Relaxed structures: V6Mo5Ir

One point defect at a time was put into V6Mo5Ir: V vacancy (8-fold site); Mo-on-V antisite (8-fold site); Ir-on-Mo antisite (site 2 of 3). The perfect cell has 24 atoms. Its lattice was held, and the atoms relaxed.

V6Mo5Ir (Immm), relaxed in r2SCAN:
{"group": "Immm", "cell": {"a": 4.313, "b": 6.089, "c": 12.926}, "sites": [["Ir", "2c", 0, 0, 0.5], ["Mo", "2b", 0, 0.5, 0.5], ["Mo", "4i", 0, 0, 0.1671], ["Mo", "4j", 0, 0.5, 0.164], ["V", "4g", 0, 0.2469, 0], ["V", "8l", 0, 0.2513, 0.3328]]}

V6Mo5Ir (Immm), relaxed in PBEsol:
{"group": "Immm", "cell": {"a": 4.285, "b": 6.048, "c": 12.845}, "sites": [["Ir", "2c", 0, 0, 0.5], ["Mo", "2b", 0, 0.5, 0.5], ["Mo", "4i", 0, 0, 0.1673], ["Mo", "4j", 0, 0.5, 0.1637], ["V", "4g", 0, 0.2462, 0], ["V", "8l", 0, 0.2516, 0.3326]]}

A neutral V vacancy (8-fold site) in V6Mo5Ir (Immm), 24-atom cell, relaxed in r2SCAN:
23
Lattice="4.3129 6.0893 0 4.3129 -6.0893 0 -2.1565 -3.0446 -6.4629" pbc="T T T"
V 2.135 -4.565 -6.461
Ir 0.001 0.003 -6.458
V 2.176 1.521 -6.461
Ir 4.309 -0.013 -6.449
Mo 2.162 -6.075 -4.321
V 4.31 -4.55 -4.299
Mo 2.149 -3 -4.277
V -0.016 -1.527 -4.313
V 4.334 -1.518 -4.344
Mo 2.154 -0.018 -4.294
V 4.317 1.547 -4.293
Mo 2.163 3.038 -4.305
V 6.462 -1.51 -2.164
Mo 0.047 -0.017 -2.158
Mo 4.267 -0.015 -2.168
V 2.154 1.538 -2.157
V 2.158 -4.558 -2.141
Mo 4.275 -3.037 -2.131
Mo 4.346 3.064 -2.128
V 4.33 -4.594 -0.02
Mo 2.166 -0.037 -0.024
Mo 6.466 -0.014 -0.013
V 4.299 1.493 -0.011

A neutral V vacancy (8-fold site) in V6Mo5Ir (Immm), 24-atom cell, relaxed in PBEsol:
23
Lattice="4.2847 6.0481 0 4.2847 -6.0481 0 -2.1424 -3.0241 -6.4227" pbc="T T T"
Ir 4.285 -6.044 -6.418
V 2.123 -4.525 -6.418
Ir 4.282 -0.01 -6.414
V 2.159 1.515 -6.417
Mo 2.148 -6.035 -4.3
V 4.281 -4.519 -4.268
V -0.014 -1.521 -4.285
V 4.304 -1.509 -4.314
Mo 2.139 -0.019 -4.271
V 4.289 1.536 -4.266
Mo 2.148 3.018 -4.275
Mo 2.135 -2.982 -4.247
V 6.421 -1.499 -2.151
Mo 4.24 -0.015 -2.156
V 2.144 -4.536 -2.133
Mo 4.244 -3.015 -2.114
Mo 0.046 -0.019 -2.146
V 2.141 1.528 -2.147
Mo 4.32 3.044 -2.11
V 4.301 -4.565 -0.022
Mo 2.15 -0.037 -0.026
Mo 6.424 -0.012 -0.011
V 4.272 1.482 -0.013

A neutral Mo-on-V antisite (8-fold site) in V6Mo5Ir (Immm), 24-atom cell, relaxed in r2SCAN:
24
Lattice="4.3129 6.0893 0 4.3129 -6.0893 0 -2.1565 -3.0446 -6.4629" pbc="T T T"
V 2.156 -7.632 -6.462
V 2.167 -4.551 -6.454
Mo -0.001 -3.037 -6.453
V 2.156 -1.545 -6.462
V 2.147 1.543 -6.455
Ir 4.313 -0.019 -6.437
Mo 2.155 0.009 -4.36
Mo 2.157 -6.088 -4.343
V 4.312 -4.558 -4.302
Mo 2.156 -3.052 -4.317
V -0.013 -1.528 -4.311
V 4.326 -1.534 -4.309
V 4.313 1.532 -4.3
Mo 2.157 3.045 -4.302
Mo 4.301 -6.079 -2.162
V 2.157 -4.585 -2.16
Mo 2.157 -1.507 -2.173
V 6.468 -1.512 -2.162
Mo 4.325 0.01 -2.162
V 2.156 1.527 -2.16
Mo 4.323 -3.052 -2.115
Mo 4.302 3.039 -2.116
Mo 6.47 -0.003 -0.001
Ir 2.157 3.043 -0.001

A neutral Mo-on-V antisite (8-fold site) in V6Mo5Ir (Immm), 24-atom cell, relaxed in PBEsol:
24
Lattice="4.2847 6.0481 0 4.2847 -6.0481 0 -2.1424 -3.0241 -6.4227" pbc="T T T"
V 2.141 -7.585 -6.421
V 2.152 -4.516 -6.416
Mo -0.001 -3.016 -6.412
Ir 4.284 -0.018 -6.397
V 2.134 1.538 -6.416
Mo 2.143 -6.047 -4.32
V 4.284 -4.526 -4.274
Mo 2.142 -3.033 -4.289
V -0.012 -1.519 -4.28
V 4.297 -1.527 -4.278
Mo 2.142 0.01 -4.338
V 4.285 1.524 -4.27
Mo 2.143 3.024 -4.273
Mo 4.272 -6.037 -2.151
Mo 2.143 -1.496 -2.16
V 6.426 -1.5 -2.151
Mo 4.298 0.01 -2.151
V 2.142 1.513 -2.15
V 2.143 -4.554 -2.15
Mo 4.296 -3.032 -2.099
Mo 4.273 3.018 -2.099
Mo 6.428 -0.002 -0.001
V 4.284 1.485 0
Ir 2.143 3.022 -0.001

A neutral Ir-on-Mo antisite (site 2 of 3) in V6Mo5Ir (Immm), 24-atom cell, relaxed in r2SCAN:
24
Lattice="4.3129 6.0893 0 4.3129 -6.0893 0 -2.1565 -3.0446 -6.4629" pbc="T T T"
V 2.154 -7.627 -6.457
V 2.159 1.538 -6.457
Mo 0.015 -3.04 -6.442
Mo 4.298 -3.049 -6.442
Mo 2.158 -6.063 -4.347
V 4.321 -4.568 -4.296
Ir 2.156 -3.045 -4.297
V -0.008 -1.521 -4.296
V 4.319 -1.524 -4.3
Mo 2.155 -0.027 -4.347
V 4.307 1.524 -4.3
Mo 2.156 3.045 -4.303
V 2.155 -4.582 -2.153
V 2.158 -1.507 -2.153
V 6.469 -1.512 -2.164
Mo 0 0 -2.155
Mo 4.313 0 -2.161
V 2.157 1.512 -2.164
Mo 4.296 -3.047 -2.136
Mo 4.329 3.047 -2.136
Ir 2.156 -3.045 0.001
V 4.31 -1.506 -0.02
V 4.316 1.506 -0.02
Ir 2.156 3.045 -0.01

A neutral Ir-on-Mo antisite (site 2 of 3) in V6Mo5Ir (Immm), 24-atom cell, relaxed in PBEsol:
24
Lattice="4.2847 6.0481 0 4.2847 -6.0481 0 -2.1424 -3.0241 -6.4227" pbc="T T T"
V 2.14 -7.58 -6.416
Mo 0.015 -3.019 -6.4
Mo 4.269 -3.029 -6.4
V 2.145 1.532 -6.416
Mo 2.145 -6.019 -4.323
V 4.296 -4.537 -4.267
Ir 2.142 -3.024 -4.269
V -0.011 -1.511 -4.267
V 4.294 -1.514 -4.27
Mo 2.14 -0.029 -4.323
V 4.275 1.514 -4.27
Mo 2.142 3.024 -4.274
V 6.427 -1.5 -2.153
V 2.143 1.5 -2.153
V 2.141 -4.556 -2.139
Mo 4.268 -3.028 -2.121
V 2.144 -1.492 -2.139
Mo 0 0 -2.142
Mo 4.285 0 -2.149
Mo 4.302 3.028 -2.121
Ir 2.142 -3.024 0.001
V 4.281 -1.493 -0.023
V 4.288 1.493 -0.023
Ir 2.142 3.024 -0.012
